Crystal record: LiCuSnTe3 (P21/m)

LiCuSnTe3 was modelled from AgCuSnTe3 (P21/m) by replacing Ag by Li.

Method
PBEsol: plane-wave DFT (VASP), gave the structure
PET-OMAD-S: machine-learned potential, relaxed for itself
SOGGA: plane-wave DFT (VASP), relaxed for itself

Computing times, on virtual CPUs of a shared AMD EPYC server
Method | k-points | One run
PBEsol (VASP) | 4×7×4 | 3.3 min on 6 CPUs
SOGGA (VASP) | 4×7×4 | 4.1 min on 6 CPUs
HSE06 (VASP) | 4×8×4 | 54 min on 16 CPUs
PET-OMAD-S | n/a | under 1 s on 1 CPU
One run is the wall time to compute the 12-atom cell from scratch, at fixed geometry with those k-points, plus any analysis of its bands, orbitals and charges, which differs between methods. HSE06 (VASP) takes its exact exchange from every second k-point along each axis.

SOGGA is a GGA for solids, which keeps the gradient expansion to second order. The density of states is a broadened average over interpolated bands, and can be 20% or more from the value at the Fermi level itself.

Structure
{"space_group": "P21/m (No. 11)", "abc_angstrom": [8.393, 4.36, 8.607], "angles": [90, 96.92, 90], "sites": [["Cu", "2e", 0.4236, 0.25, 0.0131], ["Li", "2e", 0.1263, 0.75, 0.3025], ["Sn", "2e", 0.3817, 0.25, 0.6735], ["Te", "2e", 0.8984, 0.25, 0.343], ["Te", "2e", 0.7461, 0.25, 0.024], ["Te", "2e", 0.3597, 0.25, 0.3184]]}

Properties
Method | Formation energy (eV/atom) | Volume per atom (Å³) | Bulk modulus (GPa) | Density of states within 0.4 eV of E_F (states/eV per atom)
PBEsol | −0.306 | 26.06 | n/a | 0.27
PET-OMAD-S | −0.312 | 25.98 | 32 | n/a
SOGGA | −0.299 | 25.45 | n/a | 0.28

It has no band gap in PBEsol, and the states at the Fermi level are mainly Te p and Cu d.

Stability
At 0 K, PET-OMAD-S finds no imaginary vibration in a supercell of 24 atoms.